Relaxed structures from a DFT study of Ce on Si's site in Si3N4 (P63/m)

They can include metastable forms and reference structures, such as a clean host or a free molecule. Learned potentials proposed many of the starting structures, and made any amorphous part.

A periodic cell (CeN48Si35, charge -2, net moment 2 μB), relaxed in HSE06:
84
Lattice="3.8028 -6.5866 5.8122 -7.6055 0 5.8122 -3.8028 -6.5866 -5.8122" pbc="T T T"
N -2.801 -8.745 -2.17
N -2.363 -4.552 -2.175
N -6.342 -6.468 -2.148
Si -4.006 -3.983 -2.044
N -1.229 -11.136 -1.206
N -8.985 -6.824 -0.755
N -1.526 -6.725 -0.752
N -1.381 -1.986 -0.752
Si -3.587 -9.3 -0.719
N -5.163 -8.558 -0.713
Si -6.197 -5.464 -0.745
Si -1.565 -5.01 -0.725
N -4.762 -4.506 -0.592
Ce -0.467 -10.4 0.712
N -7.589 -8.766 0.704
N -2.736 -8.786 0.729
Si -6.002 -8.101 0.733
Si -8.971 -7.718 0.728
Si -1.417 -7.584 0.74
N -6.202 -6.389 0.743
N -3.807 -2.227 0.73
Si -2.21 -1.559 0.717
N 0.075 -8.248 0.803
N -2.364 -4.551 0.753
Si -3.98 -3.939 0.786
Si -2.494 -12.049 2.182
Si -5.427 -11.67 2.165
N -3.867 -10.992 2.157
Si -3.594 -9.296 2.177
N -5.177 -8.554 2.19
N -8.964 -6.823 2.216
N -1.576 -6.73 2.235
Si -6.198 -5.452 2.194
Si 1.438 -5.399 2.201
Si -9.131 -5.088 2.186
Si -1.566 -5.022 2.214
N -4.786 -4.458 2.202
N -7.54 -4.396 2.243
N 0.034 -4.381 2.19
Si -7.377 -2.687 2.187
Si 0.226 -2.664 2.183
N -1.368 -1.989 2.182
N -1.165 -11.197 2.629
Si -7.811 -10.514 3.503
N -6.219 -11.212 3.621
N -2.8 -8.765 3.626
N -0.041 -8.844 3.64
Si 1.547 -8.154 3.592
Si -1.396 -7.753 3.621
N 1.243 -6.466 3.565
N -2.418 -4.574 3.649
Si -3.997 -3.905 3.61
N -6.567 -2.17 3.632
N -3.795 -2.22 3.584
Si -2.214 -1.547 3.64
Si -5.154 -1.165 3.616
N -7.6 -8.795 3.696
Si -6.005 -8.115 3.664
Si -8.991 -7.749 3.669
N -6.176 -6.387 3.658
N -3.741 -10.986 5.028
N -4.816 -4.34 5.024
Si -5.33 -11.682 5.075
Si -3.581 -9.281 5.08
N -5.145 -8.543 5.1
N -1.436 -6.814 5.086
Si 1.292 -5.474 5.053
Si -6.172 -5.39 5.083
Si -1.624 -5.087 5.088
N -7.567 -4.374 5.111
N -0.071 -4.409 5.081
Si -7.384 -2.653 5.081
N -6.003 -11.322 6.537
N -2.77 -8.792 6.538
Si -5.928 -7.957 6.55
Si -1.376 -7.766 6.531
N 1.385 -6.443 6.524
N -5.937 -6.241 6.529
N -2.461 -4.642 6.523
Si -4.006 -3.885 6.465
N -6.589 -2.137 6.538
N -4.811 -4.335 7.874
N -5.137 -8.545 7.987
N -1.424 -6.81 7.972

A periodic cell (CeN48Si35, charge -3, net moment 1 μB), relaxed in HSE06:
84
Lattice="3.8028 -6.5866 5.8122 -7.6055 0 5.8122 -3.8028 -6.5866 -5.8122" pbc="T T T"
N -2.339 -4.6 -2.47
N -2.78 -8.732 -2.164
N -6.384 -6.519 -2.07
Si -3.882 -4.029 -1.799
N -1.199 -11.018 -1.017
N -8.979 -6.871 -0.786
N -1.61 -6.636 -0.761
Si -1.854 -4.818 -0.77
Si -3.547 -9.293 -0.709
N -5.14 -8.584 -0.696
Si -6.291 -5.468 -0.683
N -1.362 -1.893 -0.739
N -5.012 -4.422 -0.484
N 0.042 -8.295 0.638
Si -3.827 -3.957 0.631
N -7.578 -8.819 0.678
Si -6.005 -8.13 0.741
Si -8.951 -7.767 0.701
Si -1.423 -7.53 0.706
N -3.756 -2.184 0.743
Si -2.187 -1.477 0.74
N -2.716 -8.786 0.755
N -6.246 -6.435 0.767
N -2.285 -4.596 0.944
Ce -0.32 -10.446 0.978
Si -9.036 -5.144 2.058
N -7.485 -4.389 2.139
N -3.867 -10.998 2.155
Si -3.583 -9.289 2.199
N -5.169 -8.556 2.197
N -8.927 -6.864 2.16
Si -6.12 -5.423 2.167
Si 1.438 -5.384 2.2
N -4.704 -4.477 2.167
Si -7.388 -2.679 2.16
Si 0.238 -2.65 2.193
N -1.34 -1.937 2.199
N -1.468 -6.766 2.262
Si -1.51 -5.061 2.323
N 0.065 -4.361 2.272
Si -2.504 -12.064 2.357
N -1.243 -11.13 2.807
N -6.267 -11.241 3.588
Si -7.836 -10.473 3.579
N -0.016 -8.85 3.606
N -2.81 -8.74 3.639
Si 1.554 -8.149 3.598
Si -1.365 -7.792 3.638
N -6.202 -6.355 3.648
N 1.331 -6.435 3.583
Si -3.986 -3.965 3.602
N -3.784 -2.27 3.593
N -6.584 -2.17 3.61
Si -5.141 -1.215 3.594
N -7.602 -8.754 3.655
Si -6.013 -8.078 3.655
Si -8.994 -7.683 3.672
N -2.388 -4.601 3.732
Si -2.213 -1.589 3.666
Si -5.357 -11.733 4.983
N -3.817 -10.991 4.959
Si 1.34 -5.467 5.041
N -4.853 -4.366 5.033
Si -3.586 -9.291 5.077
N -5.146 -8.516 5.088
N -1.378 -6.826 5.095
Si -6.292 -5.342 5.065
Si -1.587 -5.107 5.135
N -0.026 -4.413 5.132
N -7.687 -4.327 5.071
Si -7.406 -2.646 5.071
N -5.979 -11.38 6.44
N -2.788 -8.753 6.525
Si -5.958 -7.93 6.512
Si -1.352 -7.791 6.53
N -6.037 -6.214 6.524
N -2.47 -4.677 6.536
Si -4.024 -3.93 6.476
N -6.583 -2.159 6.532
N 1.467 -6.324 6.589
N -4.801 -4.349 7.928
N -5.16 -8.524 7.957
N -1.398 -6.824 7.971
Si -1.632 -5.103 7.973

A periodic cell (CeN48Si35, charge -4), relaxed in HSE06:
84
Lattice="3.8028 -6.5866 5.8122 -7.6055 0 5.8122 -3.8028 -6.5866 -5.8122" pbc="T T T"
N -2.819 -8.689 -2.191
N -6.284 -6.446 -2.221
N -2.389 -4.593 -2.184
Si -4.023 -3.936 -2.045
N -1.376 -10.857 -1.182
Si -6.182 -5.467 -0.817
Si -3.555 -9.34 -0.735
N -5.147 -8.56 -0.726
N -8.979 -6.804 -0.734
N -1.461 -6.762 -0.743
Si -1.57 -5.046 -0.724
N -1.393 -2.018 -0.731
N -4.724 -4.569 -0.61
Ce -0.453 -10.642 0.727
N -7.586 -8.769 0.698
N -2.72 -8.816 0.731
N 0.075 -8.46 0.736
Si -5.989 -8.101 0.716
Si -8.968 -7.718 0.73
Si -1.373 -7.669 0.737
N -6.209 -6.386 0.718
N -3.781 -2.365 0.746
Si -2.246 -1.496 0.721
N -2.358 -4.646 0.756
Si -3.967 -4.023 0.787
Si -2.483 -12.038 1.935
Si -5.457 -11.678 2.195
N -3.911 -10.997 2.178
Si -3.578 -9.33 2.185
N -5.151 -8.532 2.177
N -8.956 -6.8 2.204
N -1.473 -6.764 2.207
Si -6.197 -5.461 2.186
Si -9.093 -5.065 2.196
Si -1.54 -5.048 2.216
N -4.768 -4.516 2.216
N 0.043 -4.37 2.21
Si -7.332 -2.648 2.166
Si 0.208 -2.649 2.182
N -1.388 -2.002 2.174
Si 1.445 -5.401 2.281
N -7.514 -4.376 2.259
N -1.313 -10.98 2.647
Si -7.84 -10.463 3.534
N -7.575 -8.753 3.618
N -2.81 -8.744 3.622
Si 1.581 -8.104 3.632
Si -1.403 -7.752 3.632
Si -8.981 -7.743 3.647
N -2.417 -4.586 3.635
Si -3.994 -3.911 3.615
N -3.809 -2.213 3.608
Si -2.213 -1.526 3.626
Si -5.186 -1.161 3.64
N -6.253 -11.188 3.667
N -0.012 -8.8 3.677
Si -5.976 -8.105 3.651
N -6.179 -6.383 3.666
N 1.363 -6.421 3.658
N -6.569 -2.198 3.667
N -3.71 -10.96 5.021
N -1.553 -6.811 5.042
N -4.813 -4.371 5.04
Si -5.291 -11.653 5.071
Si -3.526 -9.238 5.117
N -5.126 -8.526 5.103
Si -6.187 -5.406 5.109
Si -1.61 -5.095 5.088
N -7.581 -4.388 5.119
N -0.07 -4.424 5.091
Si -7.403 -2.664 5.098
Si 1.385 -5.474 5.354
N -5.93 -11.248 6.543
Si -1.117 -7.64 6.548
N -2.465 -4.64 6.528
Si -3.999 -3.894 6.477
N -6.576 -2.155 6.543
N -2.692 -8.761 6.55
Si -5.946 -8 6.559
N 0.531 -6.679 6.558
N -6.038 -6.273 6.573
N -4.791 -4.358 7.89
N -5.128 -8.54 8.002
N -1.574 -6.809 8.051

A periodic cell (CeN48Si35, charge +2, net moment 2 μB), relaxed in DD-RSH-CAM:
84
Lattice="3.8028 -6.5866 5.8122 -7.6055 0 5.8122 -3.8028 -6.5866 -5.8122" pbc="T T T"
N -2.807 -8.745 -2.177
N -2.349 -4.542 -2.199
N -6.345 -6.4 -2.13
N -1.027 -11.274 -0.837
Si -3.629 -9.246 -0.734
N -5.193 -8.526 -0.73
N -9.068 -6.751 -0.709
N -1.473 -6.743 -0.736
Si -6.173 -5.425 -0.719
Si -1.579 -5.008 -0.732
N -4.753 -4.447 -0.74
N -1.364 -1.861 -0.73
Ce -0.073 -12.552 0.702
N -7.589 -8.777 0.75
N -2.823 -8.748 0.721
N 0.035 -8.465 0.721
Si -6.005 -8.082 0.734
Si -8.915 -7.728 0.732
Si -1.56 -7.625 0.721
N -6.198 -6.365 0.738
N -2.39 -4.541 0.723
Si -4.003 -3.921 0.71
N -3.845 -2.2 0.688
Si -2.293 -1.549 0.715
Si -5.423 -11.634 2.176
N -3.845 -10.941 2.17
Si -3.621 -9.239 2.187
N -5.202 -8.538 2.194
N -9.06 -6.763 2.185
N -1.472 -6.747 2.174
Si -6.163 -5.424 2.185
Si 1.382 -5.39 2.174
Si -9.062 -4.987 2.194
Si -1.592 -5.017 2.181
N -4.775 -4.415 2.171
N 0.002 -4.351 2.161
N -7.499 -4.349 2.215
Si -7.344 -2.642 2.184
Si 0.201 -2.649 2.183
N -1.359 -1.855 2.157
Si -2.534 -12.011 2.251
N -0.997 -11.3 2.275
N -0.022 -8.819 3.494
Si -0.193 -10.564 3.569
N -2.775 -8.743 3.609
Si -6.03 -8.096 3.649
Si 1.556 -8.102 3.588
Si -1.379 -7.732 3.606
N -6.208 -6.369 3.639
N 1.246 -6.408 3.565
N -2.422 -4.572 3.628
Si -4.008 -3.89 3.625
N -3.815 -2.182 3.618
N -6.58 -2.125 3.644
Si -2.244 -1.497 3.647
Si -5.174 -1.12 3.628
N -6.193 -11.167 3.652
Si -7.818 -10.539 3.686
Si -9.013 -7.732 3.651
N -7.634 -8.785 3.764
Si 1.255 -5.431 5.002
Si -5.265 -11.569 5.07
N -3.702 -10.93 5.063
Si -3.543 -9.228 5.071
N -5.139 -8.535 5.073
N -1.395 -6.782 5.063
Si -6.209 -5.386 5.064
Si -1.626 -5.059 5.078
N -7.59 -4.351 5.1
N -4.82 -4.367 5.077
N -0.054 -4.36 5.076
Si -7.394 -2.644 5.072
N -6.046 -11.18 6.542
N -2.783 -8.718 6.534
Si -5.831 -8.011 6.53
Si -1.394 -7.709 6.527
N 1.349 -6.372 6.531
N -6.141 -6.328 6.521
N -2.447 -4.624 6.533
Si -4.011 -3.91 6.543
N -6.63 -2.04 6.538
N -5.132 -8.524 7.993
N -1.4 -6.767 7.984
N -4.814 -4.383 7.996

A periodic cell (CeN48Si35, charge +1, net moment 1 μB), relaxed in DD-RSH-CAM:
84
Lattice="3.8028 -6.5866 5.8122 -7.6055 0 5.8122 -3.8028 -6.5866 -5.8122" pbc="T T T"
N -2.806 -8.738 -2.176
N -2.348 -4.556 -2.194
N -6.355 -6.395 -2.125
N -1.028 -11.281 -0.849
Si -3.616 -9.227 -0.719
N -5.193 -8.518 -0.73
N -9.06 -6.755 -0.716
N -1.444 -6.755 -0.731
Si -6.176 -5.413 -0.716
Si -1.57 -5.033 -0.727
N -4.748 -4.451 -0.735
N -1.366 -1.855 -0.729
Ce -0.074 -12.529 0.701
N -7.587 -8.771 0.738
N -2.818 -8.722 0.723
N 0.013 -8.653 0.72
Si -6.004 -8.074 0.735
Si -8.918 -7.726 0.731
Si -1.417 -7.703 0.724
N -6.204 -6.356 0.74
N -2.384 -4.545 0.723
Si -3.994 -3.922 0.71
N -3.844 -2.198 0.698
Si -2.292 -1.542 0.714
Si -5.42 -11.626 2.176
N -3.845 -10.929 2.171
Si -3.613 -9.217 2.175
N -5.203 -8.531 2.192
N -9.052 -6.767 2.187
N -1.449 -6.759 2.173
Si -6.165 -5.413 2.19
Si 1.39 -5.395 2.158
Si -9.055 -4.994 2.2
Si -1.583 -5.042 2.176
N -4.77 -4.413 2.17
N -7.5 -4.337 2.215
N 0.004 -4.348 2.164
Si -7.379 -2.62 2.176
Si 0.202 -2.649 2.187
N -1.359 -1.848 2.159
Si -2.538 -12.005 2.253
N -0.998 -11.31 2.291
N -0.026 -8.821 3.536
Si -0.187 -10.56 3.573
N -2.788 -8.727 3.616
Si 1.547 -8.101 3.583
Si -1.379 -7.729 3.605
N -6.201 -6.36 3.638
N 1.245 -6.405 3.562
N -2.418 -4.576 3.623
Si -4.001 -3.889 3.622
N -3.815 -2.18 3.611
N -6.595 -2.113 3.636
Si -2.244 -1.491 3.648
Si -5.179 -1.122 3.623
N -6.194 -11.171 3.652
Si -7.817 -10.527 3.686
N -7.631 -8.782 3.729
Si -6.032 -8.091 3.652
Si -9.005 -7.73 3.658
Si 1.252 -5.426 4.994
Si -5.258 -11.572 5.067
N -3.703 -10.917 5.061
Si -3.576 -9.203 5.075
N -5.17 -8.532 5.082
N -1.394 -6.776 5.067
Si -6.201 -5.388 5.078
Si -1.621 -5.053 5.077
N -4.817 -4.352 5.071
N -7.588 -4.347 5.096
N -0.052 -4.348 5.078
Si -7.399 -2.643 5.069
N -6.025 -11.213 6.543
N -2.792 -8.709 6.533
Si -5.987 -8.043 6.529
Si -1.399 -7.709 6.526
N 1.342 -6.366 6.531
N -6.116 -6.309 6.52
N -2.445 -4.617 6.532
Si -4.012 -3.905 6.541
N -6.63 -2.041 6.537
N -5.166 -8.524 7.982
N -1.398 -6.763 7.982
N -4.811 -4.372 7.997

A periodic cell (CeN48Si35), relaxed in DD-RSH-CAM:
84
Lattice="3.8028 -6.5866 5.8122 -7.6055 0 5.8122 -3.8028 -6.5866 -5.8122" pbc="T T T"
N -2.791 -8.754 -2.174
N -2.407 -4.587 -2.192
N -6.293 -6.459 -2.104
Si -4.033 -3.96 -2.052
N -1.224 -11.081 -1.08
Si -3.579 -9.293 -0.729
N -5.151 -8.562 -0.703
N -8.976 -6.829 -0.747
N -1.485 -6.741 -0.743
Si -6.198 -5.454 -0.695
Si -1.581 -5.02 -0.729
N -1.382 -1.948 -0.746
N -4.779 -4.467 -0.608
Ce -0.36 -10.473 0.736
N -7.586 -8.783 0.717
N -2.691 -8.842 0.733
N 0.054 -8.42 0.741
Si -6.002 -8.109 0.739
Si -8.966 -7.741 0.727
Si -1.409 -7.608 0.735
N -2.38 -4.563 0.743
N -3.786 -2.185 0.724
Si -2.196 -1.498 0.723
N -6.193 -6.392 0.758
Si -3.975 -3.905 0.78
N -3.868 -10.994 2.168
Si -3.588 -9.291 2.193
N -5.164 -8.557 2.186
N -8.968 -6.827 2.206
N -1.503 -6.743 2.21
Si -6.186 -5.439 2.196
Si 1.398 -5.398 2.16
Si -9.107 -5.103 2.204
Si -1.575 -5.025 2.201
N -7.542 -4.389 2.227
N -4.786 -4.428 2.196
N 0.017 -4.367 2.19
Si -7.38 -2.676 2.183
Si 0.218 -2.652 2.178
N -1.367 -1.95 2.183
Si -2.548 -12.087 2.277
N -1.227 -11.092 2.539
Si -7.829 -10.517 3.518
N 1.282 -6.451 3.544
N -6.239 -11.228 3.634
N -2.797 -8.756 3.634
N -0.032 -8.834 3.61
Si -6.003 -8.109 3.648
Si 1.561 -8.15 3.595
Si -1.394 -7.748 3.623
N -6.183 -6.384 3.647
N -2.416 -4.588 3.645
Si -3.997 -3.909 3.622
N -6.58 -2.161 3.628
N -3.791 -2.218 3.607
Si -5.16 -1.174 3.621
N -7.599 -8.804 3.679
Si -8.986 -7.752 3.655
Si -2.208 -1.557 3.656
N -3.744 -10.979 5.041
Si 1.264 -5.499 4.986
N -4.82 -4.364 5.04
Si -5.311 -11.699 5.056
Si -3.581 -9.267 5.086
N -5.158 -8.549 5.094
N -1.404 -6.807 5.081
Si -6.203 -5.384 5.063
Si -1.623 -5.084 5.088
N -7.594 -4.363 5.087
N -0.053 -4.409 5.092
Si -7.393 -2.645 5.078
N -6.009 -11.317 6.537
N -2.773 -8.773 6.539
Si -5.938 -7.972 6.532
Si -1.376 -7.755 6.532
N -6.066 -6.271 6.51
N 1.434 -6.341 6.536
N -2.46 -4.649 6.526
Si -4.011 -3.901 6.481
N -6.59 -2.144 6.535
N -4.817 -4.38 7.899
N -5.159 -8.551 7.974
N -1.395 -6.805 7.98
Si -1.636 -5.088 7.98

A periodic cell (CeN48Si35, charge -1, net moment 1 μB), relaxed in DD-RSH-CAM:
84
Lattice="3.8028 -6.5866 5.8122 -7.6055 0 5.8122 -3.8028 -6.5866 -5.8122" pbc="T T T"
N -2.803 -8.739 -2.174
N -2.397 -4.581 -2.195
N -6.316 -6.478 -2.101
Si -4.037 -3.97 -2.058
N -1.292 -11.074 -1.164
N -8.968 -6.836 -0.757
Si -3.578 -9.297 -0.725
N -5.157 -8.568 -0.705
N -1.499 -6.736 -0.744
Si -6.178 -5.453 -0.709
Si -1.581 -5.019 -0.732
N -1.382 -1.946 -0.748
N -4.754 -4.482 -0.593
Ce -0.354 -10.52 0.725
N -7.586 -8.777 0.707
N -2.721 -8.814 0.733
Si -6.001 -8.106 0.738
Si -8.964 -7.731 0.727
Si -1.405 -7.61 0.738
N -2.365 -4.554 0.748
N -3.786 -2.186 0.73
Si -2.198 -1.491 0.721
N 0.056 -8.361 0.758
N -6.188 -6.39 0.755
Si -3.962 -3.908 0.784
N -3.885 -10.995 2.16
Si -3.59 -9.292 2.19
N -5.172 -8.559 2.188
N -8.956 -6.834 2.216
N -1.525 -6.737 2.217
Si -6.175 -5.443 2.197
Si 1.417 -5.392 2.171
Si -9.087 -5.106 2.2
Si -1.567 -5.025 2.205
N -4.774 -4.437 2.195
N 0.025 -4.365 2.195
Si -7.381 -2.679 2.183
Si 0.22 -2.649 2.179
N -1.368 -1.952 2.18
Si -2.555 -12.08 2.285
N -7.52 -4.39 2.251
N -1.283 -11.093 2.615
Si -7.837 -10.519 3.524
N 1.253 -6.467 3.536
N -6.239 -11.231 3.637
N -0.038 -8.838 3.636
N -2.807 -8.742 3.632
Si 1.549 -8.158 3.588
Si -1.394 -7.749 3.62
N -2.414 -4.585 3.646
Si -3.994 -3.912 3.617
N -6.579 -2.161 3.629
N -3.792 -2.225 3.595
Si -5.158 -1.178 3.617
N -7.599 -8.802 3.674
Si -6.006 -8.114 3.655
Si -8.986 -7.755 3.664
N -6.173 -6.385 3.651
Si -2.212 -1.564 3.655
N -3.72 -10.979 5.015
Si 1.255 -5.494 4.974
N -4.819 -4.355 5.032
Si -5.29 -11.701 5.058
Si -3.583 -9.268 5.081
N -5.157 -8.548 5.098
N -1.413 -6.809 5.083
Si -6.195 -5.384 5.069
Si -1.629 -5.086 5.091
N -7.59 -4.362 5.094
N -0.07 -4.41 5.097
Si -7.394 -2.643 5.079
N -5.925 -11.342 6.536
N -2.772 -8.779 6.537
Si -5.954 -7.967 6.537
Si -1.378 -7.758 6.531
N -6.027 -6.256 6.515
N 1.422 -6.343 6.535
N -2.469 -4.653 6.523
Si -4.011 -3.895 6.473
N -6.59 -2.136 6.535
N -4.807 -4.366 7.885
N -5.153 -8.549 7.976
N -1.404 -6.809 7.977
Si -1.647 -5.089 7.981

A periodic cell (CeN48Si35, charge -2, net moment 2 μB), relaxed in DD-RSH-CAM:
84
Lattice="3.8028 -6.5866 5.8122 -7.6055 0 5.8122 -3.8028 -6.5866 -5.8122" pbc="T T T"
N -2.808 -8.744 -2.174
N -2.366 -4.561 -2.179
N -6.338 -6.464 -2.148
Si -4.008 -3.98 -2.046
N -1.229 -11.122 -1.203
N -8.982 -6.834 -0.757
N -1.526 -6.728 -0.751
N -1.388 -1.989 -0.751
Si -3.589 -9.296 -0.721
N -5.165 -8.554 -0.714
Si -6.189 -5.458 -0.749
Si -1.565 -5.015 -0.729
N -4.755 -4.5 -0.593
Ce -0.451 -10.415 0.719
N -7.587 -8.767 0.702
N -2.745 -8.781 0.732
Si -6.004 -8.095 0.732
Si -8.973 -7.726 0.729
Si -1.419 -7.59 0.74
N -6.2 -6.383 0.743
N -3.811 -2.232 0.73
Si -2.219 -1.559 0.717
N 0.069 -8.257 0.773
N -2.361 -4.559 0.753
Si -3.975 -3.943 0.786
Si -2.493 -12.04 2.175
N -3.873 -10.991 2.159
Si -3.598 -9.294 2.182
N -5.179 -8.549 2.188
N -8.963 -6.832 2.22
N -1.562 -6.735 2.231
Si -6.192 -5.446 2.195
Si -9.119 -5.099 2.187
Si -1.56 -5.026 2.214
N -4.778 -4.457 2.203
N -7.537 -4.395 2.247
N 0.037 -4.379 2.192
Si -7.388 -2.684 2.187
Si 0.219 -2.663 2.182
N -1.377 -1.992 2.18
N -1.187 -11.17 2.636
Si -7.808 -10.515 3.514
N -6.215 -11.219 3.623
N -2.809 -8.761 3.631
N -0.04 -8.841 3.636
Si 1.544 -8.142 3.595
Si -1.401 -7.758 3.621
N 1.253 -6.457 3.569
N -2.413 -4.582 3.648
Si -3.989 -3.909 3.612
N -6.576 -2.169 3.631
N -3.796 -2.223 3.586
Si -2.219 -1.541 3.639
Si -5.159 -1.173 3.615
N -7.598 -8.794 3.687
Si -6.008 -8.108 3.662
Si -8.994 -7.756 3.669
N -6.174 -6.38 3.659
N -3.736 -10.985 5.024
N -4.807 -4.342 5.027
Si -5.317 -11.694 5.073
Si -3.588 -9.279 5.082
N -5.154 -8.541 5.102
N -1.434 -6.819 5.085
Si 1.304 -5.459 5.065
Si -6.17 -5.382 5.085
Si -1.618 -5.091 5.089
N -7.57 -4.373 5.109
N -0.07 -4.406 5.083
Si -7.392 -2.652 5.08
N -5.976 -11.338 6.536
N -2.78 -8.79 6.54
Si -5.939 -7.945 6.546
Si -1.381 -7.771 6.529
N 1.372 -6.448 6.526
N -5.947 -6.233 6.532
N -2.457 -4.648 6.521
Si -3.998 -3.887 6.468
N -6.594 -2.138 6.537
N -4.797 -4.334 7.878
N -5.151 -8.543 7.983
N -1.425 -6.817 7.971
Si -6.16 -5.39 8.02
Si -1.624 -5.09 7.978

A periodic cell (CeN48Si35, charge -3, net moment 1 μB), relaxed in DD-RSH-CAM:
84
Lattice="3.8028 -6.5866 5.8122 -7.6055 0 5.8122 -3.8028 -6.5866 -5.8122" pbc="T T T"
N -2.337 -4.611 -2.469
N -2.787 -8.734 -2.165
N -6.38 -6.511 -2.07
Si -3.88 -4.027 -1.805
N -1.2 -11.019 -1.027
N -8.976 -6.88 -0.787
N -1.605 -6.644 -0.761
Si -1.849 -4.826 -0.771
Si -3.556 -9.29 -0.71
N -5.148 -8.581 -0.696
Si -6.282 -5.463 -0.682
N -1.365 -1.889 -0.74
N -5 -4.425 -0.487
N 0.041 -8.286 0.643
Si -3.826 -3.956 0.633
N -7.578 -8.819 0.681
Si -6.008 -8.124 0.742
Si -8.954 -7.772 0.702
Si -1.425 -7.531 0.71
N -3.76 -2.183 0.743
Si -2.193 -1.473 0.738
N -2.724 -8.784 0.754
N -6.241 -6.43 0.768
N -2.288 -4.603 0.941
Ce -0.303 -10.447 0.972
Si -9.028 -5.156 2.063
N -7.483 -4.391 2.143
N -3.865 -10.998 2.159
Si -3.589 -9.287 2.2
N -5.174 -8.554 2.198
N -8.925 -6.874 2.164
Si -6.116 -5.419 2.169
Si 1.438 -5.377 2.197
N -4.702 -4.472 2.171
Si -7.394 -2.68 2.159
Si 0.23 -2.649 2.192
N -1.347 -1.934 2.198
N -1.472 -6.766 2.263
Si -1.512 -5.063 2.319
N 0.062 -4.36 2.268
Si -2.498 -12.058 2.359
N -1.236 -11.128 2.803
N -6.26 -11.247 3.593
Si -7.833 -10.48 3.575
N -0.018 -8.844 3.611
N -2.815 -8.74 3.64
Si 1.549 -8.141 3.597
Si -1.37 -7.792 3.638
N -6.199 -6.351 3.649
N 1.33 -6.429 3.58
Si -3.981 -3.963 3.603
N -3.784 -2.268 3.595
N -6.59 -2.171 3.609
Si -5.145 -1.22 3.594
N -7.602 -8.761 3.656
Si -6.017 -8.075 3.656
Si -8.997 -7.693 3.673
N -2.386 -4.603 3.73
Si -2.218 -1.581 3.666
Si -5.345 -11.743 4.987
N -3.811 -10.992 4.963
Si 1.34 -5.46 5.035
N -4.844 -4.366 5.034
Si -3.593 -9.29 5.077
N -5.152 -8.514 5.09
N -1.383 -6.827 5.096
Si -6.286 -5.336 5.064
Si -1.586 -5.108 5.134
N -0.027 -4.411 5.13
N -7.683 -4.324 5.07
Si -7.412 -2.643 5.07
N -5.961 -11.402 6.444
N -2.793 -8.754 6.525
Si -5.963 -7.92 6.513
Si -1.357 -7.793 6.53
N -6.041 -6.208 6.523
N -2.462 -4.677 6.537
Si -4.017 -3.93 6.477
N -6.588 -2.159 6.532
N 1.464 -6.32 6.586
N -4.795 -4.352 7.925
N -5.167 -8.523 7.956
N -1.398 -6.827 7.972
Si -1.628 -5.106 7.975

A periodic cell (CeN48Si35, charge -4), relaxed in DD-RSH-CAM:
84
Lattice="3.8028 -6.5866 5.8122 -7.6055 0 5.8122 -3.8028 -6.5866 -5.8122" pbc="T T T"
N -2.821 -8.696 -2.193
N -6.275 -6.439 -2.213
N -2.389 -4.602 -2.179
Si -4.016 -3.931 -2.036
N -1.358 -10.848 -1.181
Si -6.184 -5.465 -0.807
Si -3.56 -9.34 -0.736
N -5.151 -8.561 -0.723
N -8.978 -6.811 -0.733
N -1.459 -6.766 -0.741
Si -1.568 -5.051 -0.724
N -1.403 -2.026 -0.737
N -4.734 -4.55 -0.608
Ce -0.477 -10.651 0.732
N -7.588 -8.772 0.7
N -2.718 -8.823 0.732
N 0.075 -8.463 0.733
Si -5.992 -8.1 0.717
Si -8.975 -7.727 0.729
Si -1.371 -7.671 0.737
N -6.202 -6.385 0.722
N -3.769 -2.358 0.746
Si -2.236 -1.475 0.719
N -2.362 -4.652 0.755
Si -3.965 -4.012 0.788
Si -2.476 -12.032 1.934
Si -5.449 -11.679 2.195
N -3.907 -10.995 2.184
Si -3.582 -9.328 2.19
N -5.154 -8.531 2.177
N -8.956 -6.809 2.202
N -1.472 -6.768 2.206
Si -6.194 -5.455 2.186
Si -9.097 -5.073 2.195
Si -1.543 -5.052 2.215
N -4.768 -4.504 2.216
N 0.039 -4.372 2.205
Si -7.339 -2.649 2.163
Si 0.198 -2.649 2.181
N -1.397 -2.007 2.176
Si 1.44 -5.402 2.27
N -7.518 -4.38 2.25
N -1.303 -10.97 2.651
Si -7.831 -10.463 3.525
N -7.574 -8.751 3.611
N -2.812 -8.746 3.627
Si 1.579 -8.095 3.629
Si -1.406 -7.754 3.634
Si -8.984 -7.747 3.646
N -2.418 -4.593 3.634
Si -3.99 -3.909 3.617
N -3.808 -2.212 3.613
Si -2.214 -1.52 3.627
Si -5.19 -1.166 3.639
N -6.248 -11.191 3.662
N -0.012 -8.797 3.677
Si -5.977 -8.099 3.651
N -6.176 -6.378 3.663
N 1.367 -6.413 3.65
N -6.576 -2.199 3.663
N -3.717 -10.965 5.032
N -1.538 -6.812 5.042
N -4.809 -4.373 5.042
Si -5.298 -11.661 5.076
Si -3.534 -9.241 5.119
N -5.128 -8.521 5.103
Si -6.186 -5.402 5.107
Si -1.604 -5.096 5.085
N -7.581 -4.388 5.114
N -0.065 -4.424 5.087
Si -7.413 -2.663 5.095
Si 1.399 -5.472 5.358
N -5.939 -11.254 6.546
N -2.699 -8.759 6.55
Si -1.104 -7.635 6.549
N -2.459 -4.643 6.527
Si -3.995 -3.899 6.479
N -6.579 -2.166 6.541
Si -5.948 -7.997 6.558
N 0.535 -6.668 6.562
N -6.047 -6.274 6.565
N -4.791 -4.362 7.891
N -5.132 -8.537 7.999
N -1.559 -6.81 8.052
